Relaxed structures: MnHgC4N4S4

One point defect at a time was put into MnHgC4N4S4: N vacancy; C-on-N antisite. The perfect cell has 28 atoms. Its lattice was held, and the atoms relaxed.

MnHgC4N4S4 (P1), spin-polarized, relaxed in r2SCAN:
28
Lattice="5.6724 -5.6724 -2.2134 -5.6724 -5.6724 2.2134 0 0 -8.8536" pbc="T T T"
S 3.931 -7.072 -9.738
N 0.546 -4.045 -8.832
Mn 0 -5.672 -7.747
N 1.627 -6.217 -6.661
N -1.628 -5.125 -6.662
C 2.598 -6.56 -6.108
C -2.598 -4.784 -6.108
S -1.398 -9.603 -5.756
S 1.399 -1.741 -5.756
S 3.931 -7.072 -5.312
S -3.931 -4.275 -5.311
C -0.888 -8.27 -4.959
C 0.888 -3.075 -4.959
N -0.546 -7.301 -4.404
N 0.546 -4.045 -4.406
Hg 0 0 -4.427
Mn 0 -5.672 -3.32
N 1.627 -6.217 -2.235
N -1.628 -5.125 -2.235
C 2.598 -6.56 -1.681
C -2.598 -4.784 -1.681
S -1.398 -9.603 -1.329
S 1.399 -1.741 -1.329
S -3.931 -4.275 -0.884
C -0.888 -8.27 -0.532
C 0.888 -3.075 -0.533
N -0.546 -7.301 0.023
Hg 0 0 0

MnHgC4N4S4 (started in P1), spin-polarized, relaxed in PBEsol (doubtful: it relaxed to a cell whose proportions differ from the given one's by over 8%):
{"group": "I-4", "cell": {"a": 11.179, "c": 4.696}, "sites": [["C", "8g", 0.0699, 0.773, 0.8643], ["Hg", "2d", 0, 0.5, 0.75], ["Mn", "2b", 0, 0, 0.5], ["N", "8g", 0.0431, 0.8588, 0.7338], ["S", "8g", 0.11, 0.6561, 0.0516]]}

A neutral N vacancy in MnHgC4N4S4 (P1), 28-atom cell, spin-polarized, relaxed in r2SCAN:
27
Lattice="5.6724 -5.6724 -2.2134 -5.6724 -5.6724 2.2134 0 0 -8.8536" pbc="T T T"
S 4.026 -6.821 -9.731
N -0.842 -7.332 -8.346
N 0.168 -3.99 -8.333
Mn -0.395 -5.645 -7.55
N 1.454 -6.173 -6.967
C -1.909 -5.165 -6.883
Hg 5.607 -5.666 -6.669
Hg -5.366 -5.62 -6.712
C 2.413 -6.488 -6.375
S -3.077 -4.687 -5.871
S -1.322 -9.51 -5.772
S 1.43 -1.708 -5.721
S 3.698 -6.987 -5.494
C -0.801 -8.196 -4.951
C 0.852 -3.055 -4.999
N 0.476 -4.04 -4.494
N -0.447 -7.232 -4.393
Mn 0.029 -5.604 -3.269
N -1.612 -5.148 -2.157
N 1.656 -6.01 -2.13
C 2.664 -6.324 -1.622
C -2.605 -4.833 -1.628
S 1.163 -2.119 -1.307
S -1.27 -9.501 -1.206
S -3.96 -4.343 -0.856
C -1 -8.249 -0.202
C 0.574 -3.199 -0.24

A neutral N vacancy in MnHgC4N4S4 (P1), 28-atom cell, spin-polarized, relaxed in PBEsol (doubtful: it relaxed to a cell whose proportions differ from the given one's by over 8%):
27
Lattice="5.5895 -5.5895 -2.3479 -5.5895 -5.5895 2.3479 0 0 -9.3916" pbc="T T T"
S 4.075 -6.491 -10.28
N -0.823 -7.246 -9
N -0.018 -3.984 -9.017
Mn -0.407 -5.614 -8.195
C -1.798 -5.231 -7.361
N 1.273 -5.988 -7.299
Hg -5.201 -5.545 -7.174
Hg 5.484 -5.552 -7.093
C 2.262 -6.265 -6.717
S -2.931 -4.824 -6.266
S -1.08 -9.242 -6.113
S 1.241 -1.725 -6.048
S 3.564 -6.729 -5.844
C 0.762 -3.017 -5.167
C -0.62 -8.013 -5.131
N -0.303 -7.105 -4.452
N 0.456 -3.966 -4.542
Mn 0.083 -5.504 -3.346
N -1.574 -5.15 -2.307
N 1.694 -5.836 -2.238
C 2.713 -6.085 -1.696
C -2.564 -4.905 -1.718
S 0.919 -2.1 -1.487
S -1.149 -9.429 -1.345
S -3.896 -4.505 -0.853
C 0.36 -3.172 -0.394
C -0.945 -8.176 -0.325

A neutral C-on-N antisite in MnHgC4N4S4 (P1), 28-atom cell, spin-polarized, relaxed in r2SCAN:
28
Lattice="5.6724 -5.6724 -2.2134 -5.6724 -5.6724 2.2134 0 0 -8.8536" pbc="T T T"
S 3.861 -7.182 -9.838
C 0.859 -3.092 -9.155
N -0.601 -7.371 -8.566
Hg 0.014 -11.313 -8.477
N 0.583 -4.016 -8.482
Mn 0.015 -5.716 -7.847
N 1.744 -6.317 -7.086
C -1.583 -5.167 -7.082
C 2.639 -6.615 -6.392
C -2.557 -4.784 -6.421
S -1.39 -9.578 -5.718
S 1.446 -1.707 -5.736
S -3.789 -4.248 -5.473
S 3.866 -7.055 -5.417
C -0.839 -8.238 -4.964
C 0.908 -3.058 -4.989
N 0.549 -4.041 -4.469
N -0.475 -7.261 -4.434
Mn -0.039 -5.613 -3.334
Hg -5.632 -5.646 -2.198
N -1.618 -5.096 -2.161
N 1.538 -6.117 -2.132
C 2.529 -6.531 -1.667
C -2.599 -4.766 -1.617
S -1.468 -9.57 -1.193
S 1.286 -1.834 -1.217
S -3.945 -4.274 -0.831
C -0.975 -8.295 -0.334

A neutral C-on-N antisite in MnHgC4N4S4 (P1), 28-atom cell, spin-polarized, relaxed in PBEsol (doubtful: it relaxed to a cell whose proportions differ from the given one's by over 8%):
28
Lattice="5.5895 -5.5895 -2.3479 -5.5895 -5.5895 2.3479 0 0 -9.3916" pbc="T T T"
S 3.785 -6.968 -10.322
C 0.772 -3.016 -9.693
Hg 0.012 -11.149 -9.021
N -0.607 -7.257 -9.016
N 0.524 -3.947 -9.006
Mn 0.004 -5.616 -8.352
N 1.703 -6.175 -7.608
C -1.565 -5.072 -7.596
C 2.584 -6.439 -6.867
C -2.502 -4.739 -6.839
S -1.204 -9.38 -6.117
S 1.296 -1.74 -6.117
S 3.779 -6.831 -5.831
S -3.674 -4.282 -5.781
C -0.739 -8.075 -5.243
C 0.82 -3.039 -5.237
N -0.434 -7.118 -4.629
N 0.507 -3.992 -4.621
Mn -0.006 -5.544 -3.5
Hg -5.539 -5.553 -2.41
N -1.562 -5.09 -2.351
N 1.529 -6.042 -2.333
C 2.49 -6.408 -1.758
C -2.535 -4.815 -1.747
S -1.382 -9.462 -1.172
S 1.155 -1.757 -1.248
S -3.862 -4.402 -0.881
C -0.938 -8.188 -0.273
